Relaxed structures: SrV2O5

In SrV2O5, every V atom was replaced by Cr or Nb. Each began in the structure of SrV2O5, and the atoms and the lattice relaxed within its symmetry.

SrV2O5 (started in Pmmn), spin-polarized, relaxed in HSE06:
{"group": "P2_1/m", "cell": {"a": 5.23, "b": 3.685, "c": 11.199, "beta": 90.01}, "sites": [["O", "2e", 0.0922, 0.75, 0.1197], ["O", "2e", 0.0924, 0.75, 0.3802], ["O", "2e", 0.4437, 0.25, 0.75], ["O", "2e", 0.4787, 0.75, 0.5736], ["O", "2e", 0.4789, 0.75, 0.9264], ["Sr", "2e", 0.1295, 0.75, 0.75], ["V", "2e", 0.4002, 0.75, 0.0964], ["V", "2e", 0.4004, 0.75, 0.4035]]}

SrV2O5 (started in Pmmn), spin-polarized, relaxed in HISS:
{"group": "P2_1/m", "cell": {"a": 5.184, "b": 3.676, "c": 11.175, "beta": 90.01}, "sites": [["O", "2e", 0.0906, 0.75, 0.1196], ["O", "2e", 0.0908, 0.75, 0.3803], ["O", "2e", 0.4464, 0.25, 0.75], ["O", "2e", 0.48, 0.75, 0.5737], ["O", "2e", 0.4801, 0.75, 0.9264], ["Sr", "2e", 0.1295, 0.75, 0.75], ["V", "2e", 0.3993, 0.75, 0.0962], ["V", "2e", 0.3994, 0.75, 0.4038]]}

SrCr2O5 (started in P21/m), spin-polarized, relaxed in r2SCAN:
{"group": "Pmmn", "origin": 2, "cell": {"a": 3.894, "b": 10.526, "c": 5.007}, "sites": [["Cr", "4e", 0.25, 0.5931, 0.4127], ["O", "2b", 0.25, 0.75, 0.5733], ["O", "4e", 0.25, 0.0744, 0.5216], ["O", "4e", 0.25, 0.6132, 0.0821], ["Sr", "2a", 0.25, 0.25, 0.0921]]}

SrCr2O5 (started in P21/m), spin-polarized, relaxed in HSE06:
{"group": "Pmmn", "origin": 2, "cell": {"a": 3.873, "b": 10.486, "c": 5.143}, "sites": [["Cr", "4e", 0.25, 0.5942, 0.4178], ["O", "2b", 0.25, 0.75, 0.5827], ["O", "4e", 0.25, 0.0738, 0.5185], ["O", "4e", 0.25, 0.6155, 0.0992], ["Sr", "2a", 0.25, 0.25, 0.0886]]}

SrCr2O5 (started in P21/m), spin-polarized, relaxed in HISS:
{"group": "Pmmn", "origin": 2, "cell": {"a": 3.86, "b": 10.477, "c": 5.087}, "sites": [["Cr", "4e", 0.25, 0.5941, 0.417], ["O", "2b", 0.25, 0.75, 0.5804], ["O", "4e", 0.25, 0.0737, 0.519], ["O", "4e", 0.25, 0.6154, 0.0975], ["Sr", "2a", 0.25, 0.25, 0.0905]]}

SrNb2O5 (Cmmm), relaxed in r2SCAN:
{"group": "Cmmm", "cell": {"a": 4.118, "b": 12.199, "c": 3.952}, "sites": [["Nb", "4j", 0, 0.3342, 0.5], ["O", "2c", 0, 0.5, 0.5], ["O", "4i", 0, 0.3435, 0], ["O", "4j", 0, 0.157, 0.5], ["Sr", "2a", 0, 0, 0]]}

SrNb2O5 (Cmmm), relaxed in HSE06:
{"group": "Cmmm", "cell": {"a": 4.125, "b": 12.106, "c": 3.926}, "sites": [["Nb", "4j", 0, 0.3329, 0.5], ["O", "2c", 0, 0.5, 0.5], ["O", "4i", 0, 0.3437, 0], ["O", "4j", 0, 0.157, 0.5], ["Sr", "2a", 0, 0, 0]]}

SrNb2O5 (Cmmm), relaxed in HISS:
{"group": "Cmmm", "cell": {"a": 4.12, "b": 12.073, "c": 3.905}, "sites": [["Nb", "4j", 0, 0.3322, 0.5], ["O", "2c", 0, 0.5, 0.5], ["O", "4i", 0, 0.3433, 0], ["O", "4j", 0, 0.1559, 0.5], ["Sr", "2a", 0, 0, 0]]}

SrCr2O5 (P21/m), held on the lattice of SrV2O5, spin-polarized, relaxed in PBEsol:
{"group": "P2_1/m", "cell": {"a": 5.064, "b": 3.682, "c": 11.166, "beta": 90.0}, "sites": [["Cr", "2e", 0.4091, 0.75, 0.0942], ["Cr", "2e", 0.4272, 0.75, 0.4027], ["O", "2e", 0.0862, 0.75, 0.1165], ["O", "2e", 0.1013, 0.75, 0.3732], ["O", "2e", 0.4442, 0.25, 0.7578], ["O", "2e", 0.4648, 0.75, 0.5745], ["O", "2e", 0.4991, 0.75, 0.9306], ["Sr", "2e", 0.1001, 0.75, 0.7501]]}

SrCr2O5 (P21/m), held on the lattice of SrV2O5, spin-polarized, relaxed in r2SCAN:
{"group": "P2_1/m", "cell": {"a": 5.125, "b": 3.704, "c": 11.195, "beta": 90.01}, "sites": [["Cr", "2e", 0.4086, 0.75, 0.0934], ["Cr", "2e", 0.4275, 0.75, 0.4027], ["O", "2e", 0.0894, 0.75, 0.1146], ["O", "2e", 0.1047, 0.75, 0.3736], ["O", "2e", 0.4414, 0.25, 0.7594], ["O", "2e", 0.4618, 0.75, 0.5753], ["O", "2e", 0.499, 0.25, 0.0694], ["Sr", "2e", 0.1002, 0.75, 0.7513]]}
